Relaxed structures: TiWRh2

The amount of Mo in TiWRh2 was varied, by putting it in place of one W atom in cells of 32 and 16 atoms. In each cell the atoms and the lattice relaxed.

TiWRh2 (P4/mmm), relaxed in r2SCAN (VASP):
{"group": "P4/mmm", "cell": {"a": 2.803, "c": 7.489}, "sites": [["Rh", "2g", 0, 0, 0.2478], ["Ti", "1c", 0.5, 0.5, 0], ["W", "1d", 0.5, 0.5, 0.5]]}

TiWRh2 (P4/mmm), relaxed in revPBE (GPAW):
{"group": "P4/mmm", "cell": {"a": 2.829, "c": 7.581}, "sites": [["Rh", "2g", 0, 0, 0.25], ["Ti", "1c", 0.5, 0.5, 0], ["W", "1d", 0.5, 0.5, 0.5]]}

Mo substituting for W in TiWRh2 (P4/mmm), 12.5% Mo, relaxed in r2SCAN (VASP):
{"group": "I4/mmm", "cell": {"a": 7.923, "c": 14.978}, "sites": [["Mo", "2a", 0, 0, 0], ["Rh", "16n", 0, 0.2497, 0.3738], ["Rh", "16n", 0, 0.2502, 0.1267], ["Ti", "4d", 0, 0.5, 0.25], ["Ti", "4e", 0, 0, 0.2501], ["Ti", "8f", 0.25, 0.25, 0.25], ["W", "2b", 0, 0, 0.5], ["W", "4c", 0, 0.5, 0], ["W", "8h", 0.2493, 0.2493, 0]]}

Mo substituting for W in TiWRh2 (P4/mmm), 12.5% Mo, relaxed in PBEsol (VASP):
{"group": "I4/mmm", "cell": {"a": 7.861, "c": 14.921}, "sites": [["Mo", "2a", 0, 0, 0], ["Rh", "16n", 0, 0.2498, 0.3742], ["Rh", "16n", 0, 0.2501, 0.1263], ["Ti", "4d", 0, 0.5, 0.25], ["Ti", "4e", 0, 0, 0.2502], ["Ti", "8f", 0.25, 0.25, 0.25], ["W", "2b", 0, 0, 0.5], ["W", "4c", 0, 0.5, 0], ["W", "8h", 0.2491, 0.2491, 0]]}

Mo substituting for W in TiWRh2 (P4/mmm), 25% Mo, relaxed in r2SCAN (VASP):
{"group": "I4/mmm", "cell": {"a": 5.602, "c": 14.968}, "sites": [["Mo", "2b", 0, 0, 0.5], ["Rh", "16m", 0.2499, 0.2499, 0.3736], ["Ti", "4d", 0, 0.5, 0.25], ["Ti", "4e", 0, 0, 0.2495], ["W", "2a", 0, 0, 0], ["W", "4c", 0, 0.5, 0]]}

Mo substituting for W in TiWRh2 (P4/mmm), 25% Mo, relaxed in PBEsol (VASP):
{"group": "I4/mmm", "cell": {"a": 5.559, "c": 14.902}, "sites": [["Mo", "2b", 0, 0, 0.5], ["Rh", "16m", 0.2498, 0.2498, 0.3739], ["Ti", "4d", 0, 0.5, 0.25], ["Ti", "4e", 0, 0, 0.2495], ["W", "2a", 0, 0, 0], ["W", "4c", 0, 0.5, 0]]}

Mo substituting for W in TiWRh2 (P4/mmm), 25% Mo, relaxed in revPBE (GPAW):
{"group": "I4/mmm", "cell": {"a": 5.654, "c": 15.14}, "sites": [["Mo", "2b", 0, 0, 0.5], ["Rh", "16m", 0.2499, 0.2499, 0.3745], ["Ti", "4d", 0, 0.5, 0.25], ["Ti", "4e", 0, 0, 0.2496], ["W", "2a", 0, 0, 0], ["W", "4c", 0, 0.5, 0]]}
